Crystal record: KLaZrO4 (P4/nmm)

KLaZrO4 was derived from KLaTiO4 (P4/nmm) by replacing Ti by Zr.

We optimised the atoms and lattice with plane-wave PBEsol, keeping the symmetry. We then ran the hybrid HSE06 on the result. For comparison we relaxed it with the machine-learned potential MACE-MPA-0.

Computing times, on virtual CPUs of a shared Intel Xeon (Granite Rapids) server
Method | k-points | One run
PBEsol | 9×9×3 | 84 s on 1 CPU
HSE06 | 5×5×2 | 2.3 min on 4 CPUs
MACE-MPA-0 | n/a | under 1 s on 1 CPU
One run is the wall time to compute the 14-atom cell from scratch, at fixed geometry with those k-points, plus any analysis of its bands, orbitals and charges, which differs between methods.

The crystal is tetragonal (P4/nmm). Its primitive cell in fractional coordinates:
a, b, c = 3.984, 3.984, 13.805 Å; α, β, γ = 90°, 90°, 90°
O 0 0 0.2129
O 0.5 0.5 0.2129
O 0.5 0.5 0.7871
O 0 0 0.7871
O 0 0.5 0.6095
O 0.5 0 0.3905
O 0 0.5 0.936
O 0.5 0 0.064
K 0 0.5 0.4162
K 0.5 0 0.5838
Zr 0.5 0 0.2518
Zr 0 0.5 0.7482
La 0 0.5 0.0993
La 0.5 0 0.9007

K has 5 O at 2.67 to 2.84 Å; Zr has 5 O at 1.92 to 2.06 Å.

At 0 K, PBEsol finds no imaginary vibration at the zone centre, though MACE-MPA-0 finds it unstable, with imaginary vibration in a supercell of 56 atoms (down to 120i cm⁻¹).

Property | PBEsol | HSE06 | MACE-MPA-0
Band gap (eV) | 3.44 | 5.13 | n/a
Formation energy (eV/atom) | −3.104 | n/a | n/a
Volume per atom (Å³) | 15.65 | n/a | 16.54
Bulk modulus (GPa) | 91 | n/a | 89
Shear modulus (GPa) | 42 | n/a | 42
Debye temperature from elasticity (K) | 382 | n/a | 386
Highest TO phonon at Γ (cm⁻¹) | 754 | n/a | 778

In PBEsol the gap is indirect; the valence edge is mainly O p; the conduction edge is mainly La d and La f.